Relaxed structures: LuTaO4

Films of LuTaO4 with (010) faces were cut to different thicknesses. Each has the bulk's composition, and bare surfaces. Indices refer to the conventional cell of the ordered crystal (Pc). The in-plane lattice was held at the bulk's, and all atoms relaxed.

LuTaO4 (Pc), relaxed in PBE (Quantum ESPRESSO):
{"group": "Pc", "cell": {"a": 5.165, "b": 5.079, "c": 5.581, "beta": 94.69}, "sites": [["Lu", "2a", 0.2761, 0.2276, 0.7126], ["O", "2a", 0.0436, 0.0473, 0.4003], ["O", "2a", 0.445, 0.435, 0.4034], ["O", "2a", 0.5696, 0.0405, 0.0584], ["O", "2a", 0.9154, 0.4752, 0.6245], ["Ta", "2a", 0.7503, 0.262, 0.3008]]}

The (010) surface of LuTaO4 (Pc), 5.1 Å film, relaxed in PBE (Quantum ESPRESSO):
12
Lattice="5.5827 0.0212 0 -0.4388 5.1463 0 0 0 17.6645" pbc="T T F"
O -0.075 2.77 6.648
O 2.208 4.96 6.648
Ta 1.067 3.865 7.593
Lu 4.077 1.302 7.665
O 0.213 0.026 8.331
O 2.359 2.558 8.331
O 3.004 0.037 9.334
O 5.151 2.568 9.334
Lu 1.286 1.292 10
Ta 3.858 3.876 10.072
O 2.717 2.781 11.017
O 4.999 4.97 11.017

The (010) surface of LuTaO4 (Pc), 10.2 Å film, relaxed in PBE (Quantum ESPRESSO) (doubtful):
24
Lattice="5.5827 0.0212 0 -0.4388 5.1463 0 0 0 22.7732" pbc="T T F"
O 1.614 4.485 6.372
O 4.986 2.145 6.483
Lu 3.44 0.745 7.147
Ta 0.567 3.279 7.336
O 4.665 4.64 7.796
O 2.027 2.129 7.909
O 3.222 0.286 9.257
O 0.378 3.286 9.344
Ta 4.379 4.475 9.773
Lu 1.881 1.85 10.172
O 3.585 3.057 10.726
O 0.117 0.628 10.756
O 2.908 0.638 12.017
O 0.794 3.047 12.047
Lu 4.673 1.86 12.602
Ta 1.588 4.464 13
O 3.169 3.296 13.429
O 0.431 0.276 13.516
O 4.819 2.139 14.864
O 1.874 4.629 14.977
Ta 3.359 3.29 15.437
Lu 0.649 0.734 15.627
O 2.194 2.135 16.29
O 4.405 4.496 16.401

The (010) surface of LuTaO4 (Pc), 15.3 Å film, relaxed in PBE (Quantum ESPRESSO) (doubtful):
36
Lattice="5.5827 0.0212 0 -0.4388 5.1463 0 0 0 27.8819" pbc="T T F"
O 2.306 5.128 6.466
O -0.013 3.034 6.586
Ta 1.091 4.206 7.496
Lu 4.173 1.531 7.551
O 0.294 0.397 8.193
O 2.054 2.921 8.645
O 2.982 0.285 9.034
O 4.706 2.878 9.152
Ta 3.454 3.985 10.016
Lu 1.206 1.291 10.105
O 4.646 5.159 10.905
O 2.877 2.557 11.226
O 1.944 4.917 11.497
O 0.239 2.471 11.741
Lu 4.05 1.133 12.516
Ta 1.481 3.449 12.756
O 2.27 1.919 13.629
O 3.304 4.381 13.762
O 0.513 4.371 14.12
O 5.061 1.93 14.253
Ta 4.273 3.459 15.126
Lu 1.259 1.123 15.366
O 3.031 2.482 16.141
O 4.735 4.927 16.385
O 0.085 2.546 16.656
O 1.854 5.148 16.977
Lu 3.998 1.301 17.777
Ta 0.662 3.975 17.866
O 1.915 2.867 18.73
O 0.191 0.275 18.847
O 4.846 2.931 19.237
O 3.085 0.408 19.689
Lu 1.382 1.521 20.331
Ta 3.883 4.217 20.386
O 2.778 3.045 21.296
O 5.097 5.138 21.416
